Computed properties of HfSc3Ru6Ni2 (R3m)

This crystal was derived from Sc2Ru3Ni (R-3m) by replacing 25% of the Sc by Y in an ordered pattern, then replacing Y by Hf.

The geometry is from r2SCAN (VASP, 500 eV cutoff) under symmetry constraints. Values from PBEsol (VASP), the machine-learned potential PET-OMat-S and SOGGA11 (VASP) follow a separate relaxation.

Computing times, on virtual CPUs of a shared Intel Xeon server
Method | k-points | One run
r2SCAN (VASP) | 7×7×7 | not given
r2SCAN (GPAW) | 7×7×7 | 35 min on 8 CPUs
PBEsol (VASP) | 7×7×7 | not given
SOGGA11 (VASP) | 7×7×7 | not given
PET-OMat-S | n/a | under 1 s on 1 CPU
One run is the wall time to compute the 12-atom cell from scratch, at fixed geometry with those k-points, plus any analysis of its bands, orbitals and charges, which differs between methods.

The properties listed below are for a state with no moment on Ni. SOGGA11 is a GGA of the Minnesota family, which keeps the gradient expansion to second order and was otherwise fitted to molecules. The density of states is a broadened average over interpolated bands, and can be 20% or more from the value at the Fermi level itself.

The crystal is trigonal (R3m). Its primitive cell in POSCAR format:
HfSc3Ru6Ni2
1.0
2.5521 4.4203 0
5.1041 0 0
-2.5521 1.4734 -8.2463
Hf Sc Ni Ru
1 3 2 6
Direct
0.1888 0.6224 0.4336
0.6881 0.6238 0.9356
0.3129 0.3742 0.0612
0.8111 0.3778 0.5668
0.9998 0.0004 0.0006
0.4999 0.0001 0.5002
0.7511 0.9986 0.7484
0.2486 0.0018 0.2523
0.2502 0.9986 0.7484
0.7496 0.0018 0.2523
0.2502 0.4995 0.7484
0.7496 0.5009 0.2523

Property | r2SCAN | PBEsol | PET-OMat-S | SOGGA11
Formation energy (eV/atom) | −0.430 | −0.393 | −0.394 | −0.436
Volume per atom (Å³) | 15.50 | 15.19 | 15.69 | 15.92
Bulk modulus (GPa) | n/a | n/a | 186 | n/a
Density of states within 0.4 eV of E_F (states/eV per atom) | 0.85 | 0.90 | n/a | 0.94

It has no band gap in r2SCAN, and the states at the Fermi level are mainly Ru d.

At 0 K, PET-OMat-S finds no imaginary vibration in a supercell of 48 atoms.